Bi3AlO6 (Imm2)

Bi3AlO6 was modelled from Ga3AlO6 (Cm; itself made from Ga2O3 by substitution) by replacing Ga by Bi.

How was it computed?
We optimised the atoms and lattice with plane-wave PBEsol in our DFT code, keeping the symmetry. We then ran the hybrid HSE06@PBE (GPAW) on the result. For comparison we relaxed it with the machine-learned potential MACE-MPA-0.

Computing times, on virtual CPUs of a shared Intel Xeon (Granite Rapids) server
Method | k-points | One run
PBEsol (our DFT code) | 8×8×4 | 1.9 min on 1 CPU
r2SCAN+D3(BJ)-ATM (our DFT code) | 8×8×4 | 83 s on 1 CPU
HSE06@PBE (GPAW) | 5×5×2 | not given
MACE-MPA-0 | n/a | under 1 s on 1 CPU
One run is the wall time to compute the 10-atom cell from scratch, at fixed geometry with those k-points, plus any analysis of its bands, orbitals and charges, which differs between methods.

An atom moved by 0.9 Å as the cell relaxed, so its bonds may not be those that it was built with. The cell's proportions changed by 42% as it relaxed. A machine-learned potential finds that this structure, once disturbed, distorts and gains at least 44 meV per atom. Spin-orbit coupling is left out of the properties listed below, though the crystal holds Bi. In PBEsol, the conduction edge lies off the points of symmetry and was only roughly located, which at times puts the electron mass 10% or more off.

Where are the atoms?
Orthorhombic, Imm2 (No. 44), with a = 3.329 Å, b = 11.847 Å, c = 7.281 Å
O 4d (0, 0.3446, 0.334), 4d (0, 0.3574, 0.832), 2a (0, 0, 0.677), 2a (0, 0, 0.012)
Al 2b (0, 1/2, 0.359)
Bi 4d (0, 0.2046, 0.656), 2a (0, 0, 0.308)

Al has 6 O at 1.85 to 2.13 Å.

What does the calculation predict?
Property | PBEsol | HSE06@PBE | MACE-MPA-0
Band gap (eV) | 1.24 | 2.21 | n/a
Formation energy (eV/atom) | −1.558 | n/a | −1.682
Volume per atom (Å³) | 14.36 | n/a | 15.02
Harmonic-mean electron mass (m_e) | 0.789 | n/a | n/a

In PBEsol the gap is indirect; the valence edge is mainly O p; the conduction edge is mainly Bi p and O p.

What is known of its stability?
At 0 K, MACE-MPA-0 finds it unstable, with imaginary vibration at the zone centre (down to 130i cm⁻¹).